Computed properties of BaPb2Hf3O9 (Cmmm)

This crystal was built from SrPb2Hf3O9 (Cmmm; itself made from PbHfO3 by substitution) by replacing Sr by Ba.

How was it computed?
HSE06: hybrid DFT (VASP), gave the structure
r2SCAN: meta-GGA DFT (VASP), relaxed for itself
MACE-MPA-0: machine-learned potential, relaxed for itself

Computing times, on virtual CPUs of a shared Intel Xeon server
Method | k-points | One run
HSE06 (VASP) | 2×2×3 | 12 min on 16 CPUs
r2SCAN (VASP) | 4×4×6 | 4.1 min on 6 CPUs
mBJ (VASP) | 4×4×6 | 5.3 min on 4 CPUs
SOGGA11-X (VASP) | 3×3×3 | 23 min on 16 CPUs
MACE-MPA-0 | n/a | under 1 s on 1 CPU
One run is the wall time to compute the 15-atom cell from scratch, at fixed geometry with those k-points, plus any analysis of its bands, orbitals and charges, which differs between methods. Semilocal runs correct the energies, forces and stresses of HSE06 (VASP) for a coarse k-mesh, and a single run's time leaves them out.

A machine-learned potential finds that this structure, once disturbed, distorts and gains at least 17 meV per atom. Spin-orbit coupling is left out of the properties listed below, though the crystal holds Pb. The HSE06 k-mesh is coarse, which can put its gap about 0.1 eV off.

Where are the atoms?
data_BaPb2Hf3O9
_symmetry_space_group_name_H-M 'Cmmm'
_symmetry_Int_Tables_number 65
_cell_length_a 5.838
_cell_length_b 17.511
_cell_length_c 4.131
_cell_angle_alpha 90
_cell_angle_beta 90
_cell_angle_gamma 90
loop_
_atom_site_label
_atom_site_fract_x
_atom_site_fract_y
_atom_site_fract_z
O1 0 0.1683 0
O2 0.2496 0.0835 0.5
O3 0.25 0.25 0.5
O4 0 0.5 0
Ba1 0 0 0
Hf1 0 0.1674 0.5
Hf2 0 0.5 0.5
Pb1 0 0.3324 0

Hf has 6 O at 2.06 to 2.07 Å.

What does the calculation predict?
Property | HSE06 | r2SCAN | MACE-MPA-0
Band gap (eV) | 4.46 | 3.66 | n/a
Formation energy (eV/atom) | −2.941 | −3.135 | −2.977
Volume per atom (Å³) | 14.08 | 14.13 | 14.54
Harmonic-mean electron mass (m_e) | n/a | 0.575 | n/a

SOGGA11-X typically makes a semiconductor's gap 1.6 eV too wide. The hybrid SOGGA11-X in the program VASP disagrees on the band gap, giving 6.40 eV.

What is known of its stability?
At 0 K, MACE-MPA-0 finds it unstable, with imaginary vibration at the zone centre (down to 104i cm⁻¹).